Ba2PbBr3I3 (P-62m)

Ba2PbBr3I3 was modelled from BaBrI (P-62m) by replacing 33.3% of the Ba by Pb in an ordered pattern.

Method
PBEsol: plane-wave DFT (VASP), gave the structure
HSE06: hybrid DFT (VASP), relaxed for itself
PET-OMat-S+D3(BJ): machine-learned potential, relaxed for itself

Computing times, on virtual CPUs of a shared Intel Xeon server
Method | k-points | One run
PBEsol (VASP) | 4×4×5 | 3 min on 1 CPU
r2SCAN (VASP) | 4×4×5 | 2.7 min on 2 CPUs
r2SCAN-L (VASP) | 4×4×5 | 2.9 min on 2 CPUs
DD-RSH-CAM (VASP) | 2×2×3 | 3.1 min on 4 CPUs
HSE06 (VASP) | 2×2×3 | 2.9 min on 8 CPUs
PET-OMat-S+D3(BJ) | n/a | under 1 s on 1 CPU
One run is the wall time to compute the 9-atom cell from scratch, at fixed geometry with those k-points, plus any analysis of its bands, orbitals and charges, which differs between methods. One run of DD-RSH-CAM (VASP) leaves out the run for its permittivity. Semilocal runs correct the energies, forces and stresses of HSE06 (VASP) for a coarse k-mesh, and a single run's time leaves them out.

A machine-learned potential finds that this structure, once disturbed, distorts and gains at least 6 meV per atom. Spin-orbit coupling is left out of the properties listed below, though the crystal holds I and Pb. The formation energy's elemental references include the Br2 molecule and the I2 molecule. The HSE06 k-mesh is coarse, which can put its gap about 0.05 eV off.

Structure
The crystal is hexagonal (P-62m). Its primitive cell in extended XYZ format, in Å:
9
Lattice="8.4775 0 0 -4.2387 7.3417 0 0 0 4.8972" pbc="T T T"
Br 6.381 0 2.449
Br 1.048 1.815 2.449
Br -3.191 5.526 2.449
I 3.401 0 0
I 2.538 4.397 0
I -1.7 2.945 0
Pb 0 0 0
Ba 0 4.894 2.449
Ba 4.239 2.447 2.449

Stability
At 0 K, PBEsol finds a vibration that is very soft or unstable, though local-orbital AM05 in the program SIESTA finds no imaginary vibration at the zone centre.

Properties
Property | Method and value
Band gap (eV) | PBEsol gives 2.78, HSE06 gives 3.77
Formation energy (eV/atom) | PBEsol gives −1.791, HSE06 gives −1.822, PET-OMat-S+D3(BJ) gives −1.924
Volume per atom (Å³) | PBEsol gives 33.87, HSE06 gives 35.80, PET-OMat-S+D3(BJ) gives 34.96
Bulk modulus (GPa) | PBEsol gives 33, PET-OMat-S+D3(BJ) gives 31

In PBEsol the gap is indirect; the valence edge is mainly Br p and I p; the conduction edge is mainly Pb p.